Computed properties of Li2GeSiS4 (Fmm2)

This crystal was built from Ag2GeSiTe4 (Fmm2) by replacing Te by S, then replacing Ag by Li.

Method
Our DFT code relaxed the cell in r2SCAN, with our DFT code's soft PAW datasets, plane waves to 500 eV, Gaussian smearing of 0.02 eV. That geometry also served for the hybrid HSE06 (our DFT code). A copy was also relaxed with PBEsol (our DFT code).

Computing times, on virtual CPUs of a shared AMD EPYC server
Method | k-points | One run
r2SCAN (our DFT code) | 5×5×5 | 35 s on 1 CPU
PBEsol (our DFT code) | 5×5×5 | 24 s on 1 CPU
SCAN (GPAW) | 5×5×5 | not given
HSE06 (our DFT code) | 3×3×3 | 30 s on 1 CPU
HISS+SOC (our DFT code) | 3×3×3 | 1.9 min on 2 CPUs
One run is the wall time to compute the 8-atom cell from scratch, at fixed geometry with those k-points, plus any analysis of its bands, orbitals and charges, which differs between methods.

The formation energy's elemental references include the S8 molecule.

Structure
The crystal is orthorhombic (Fmm2). Its primitive cell in JSON:
{"lattice_angstrom": [[0.0, 4.377, 5.242], [3.5294, 0.0, 5.242], [3.5294, 4.377, 0.0]], "species": ["Si", "Ge", "Li", "Li", "S", "S", "S", "S"], "fractional": [[0.2404, 0.2404, 0.7596], [0.7721, 0.7721, 0.2279], [0.4974, 0.4974, 0.0026], [0.9974, 0.9974, 0.5026], [0.5491, 0.1433, 0.8567], [0.1433, 0.5491, 0.4509], [0.3572, 0.8697, 0.6428], [0.8697, 0.3572, 0.1303]]}

Properties
Band gap (eV): r2SCAN gives 1.77, HSE06 gives 2.18, PBEsol gives 1.32
Formation energy (eV/atom): r2SCAN gives −0.944, PBEsol gives −0.852
Volume per atom (Å³): r2SCAN gives 20.25, PBEsol gives 19.65
Mean static permittivity: r2SCAN gives 31.2, PBEsol gives 19.8
Bulk modulus (GPa): PBEsol gives 38
Harmonic-mean hole mass (m_e): r2SCAN gives 0.38, PBEsol gives 0.37

In r2SCAN the gap is indirect; the valence edge is mainly S p and Ge s.

Stability
At 0 K, r2SCAN finds no imaginary vibration at the zone centre.